Relaxed structures: ZrFe2Sn

In ZrFe2Sn, a fraction x of the Zr atoms was replaced by Ti. Every composition used one cell of 16 atoms with 4 of these sites, and the atoms and the lattice relaxed.

ZrFe2Sn (Fm-3m), relaxed in HSE06 (VASP):
{"group": "Fm-3m", "cell": {"a": 6.173}, "sites": [["Fe", "8c", 0.25, 0.25, 0.25], ["Sn", "4b", 0, 0, 0.5], ["Zr", "4a", 0, 0, 0]]}

ZrFe2Sn (Fm-3m), relaxed in r2SCAN (VASP):
{"group": "Fm-3m", "cell": {"a": 6.2}, "sites": [["Fe", "8c", 0.25, 0.25, 0.25], ["Sn", "4b", 0, 0, 0.5], ["Zr", "4a", 0, 0, 0]]}

ZrFe2Sn (Fm-3m), relaxed in mBEEF (VASP):
{"group": "Fm-3m", "cell": {"a": 6.17}, "sites": [["Fe", "8c", 0.25, 0.25, 0.25], ["Sn", "4b", 0, 0, 0.5], ["Zr", "4a", 0, 0, 0]]}

TiFe2Sn (Fm-3m), relaxed in HSE06 (VASP):
{"group": "Fm-3m", "cell": {"a": 5.96}, "sites": [["Fe", "8c", 0.25, 0.25, 0.25], ["Sn", "4b", 0, 0, 0.5], ["Ti", "4a", 0, 0, 0]]}

TiFe2Sn (Fm-3m), relaxed in mBEEF (VASP):
{"group": "Fm-3m", "cell": {"a": 5.977}, "sites": [["Fe", "8c", 0.25, 0.25, 0.25], ["Sn", "4b", 0, 0, 0.5], ["Ti", "4a", 0, 0, 0]]}
